Orthorhombic K2InLiTeSe from first principles

K2InLiTeSe was modelled from K2NaLiTe2 (P-4m2) by replacing 50% of the Te by Se in an ordered pattern, then replacing Na by In.

How was it computed?
We optimised the atoms and lattice with plane-wave r2SCAN in our DFT code, keeping the symmetry. For comparison we relaxed it with the hybrid HSE06 (our DFT code) and PBEsol (our DFT code).

Computing times, on virtual CPUs of a shared AMD EPYC server
Method | k-points | One run
r2SCAN (our DFT code) | 5×5×5 | 3.5 min on 1 CPU
PBEsol (our DFT code) | 5×5×5 | 1.7 min on 1 CPU
r2SCAN+D4 (VASP) | 5×5×5 | not given
HSE06 (our DFT code) | 5×5×5 | 96 s on 8 CPUs
Hartree-Fock (our DFT code) | 3×3×3 | 3.6 min on 2 CPUs
One run is the wall time to compute the 12-atom cell from scratch, at fixed geometry with those k-points, plus any analysis of its bands, orbitals and charges, which differs between methods. Semilocal runs correct the energies, forces and stresses of Hartree-Fock (our DFT code) for a coarse k-mesh, and a single run's time leaves them out.

A machine-learned potential finds that this structure, once disturbed, distorts and gains at least 69 meV per atom. Spin-orbit coupling is left out of the properties listed below, though the crystal holds Te.

What does the calculation predict?
Property | r2SCAN | HSE06 | PBEsol
Band gap (eV) | 0.44 | 0.65 | 0.11
Formation energy (eV/atom) | −0.927 | −0.858 | −0.762
Volume per atom (Å³) | 31.98 | 32.33 | 30.82
Harmonic-mean electron mass (m_e) | 0.331 | 0.310 | n/a
Highest TO phonon at Γ (cm⁻¹) | 318 | 332 | 314

In r2SCAN the gap is indirect; the valence edge is mainly Se p and In s. Hartree-Fock typically makes a semiconductor's gap 5.9 eV too wide. Hartree-Fock in our DFT code disagrees on the band gap, giving 5.40 eV.

What is known of its stability?
At 0 K, r2SCAN finds it unstable, with imaginary vibration at the zone centre (down to 110i cm⁻¹).

Where are the atoms?
The crystal is orthorhombic, I212121 (No. 24), with a = 6.590 Å, b = 6.652 Å, c = 17.509 Å. Its sites are Li 4a (0.262, 0, 1/4); In 4a (0.833, 0, 1/4); K 4c (0, 1/4, 0.5795), 4c (0, 1/4, 0.0739); Se 4c (0, 1/4, 0.3935); Te 4c (0, 1/4, 0.8390).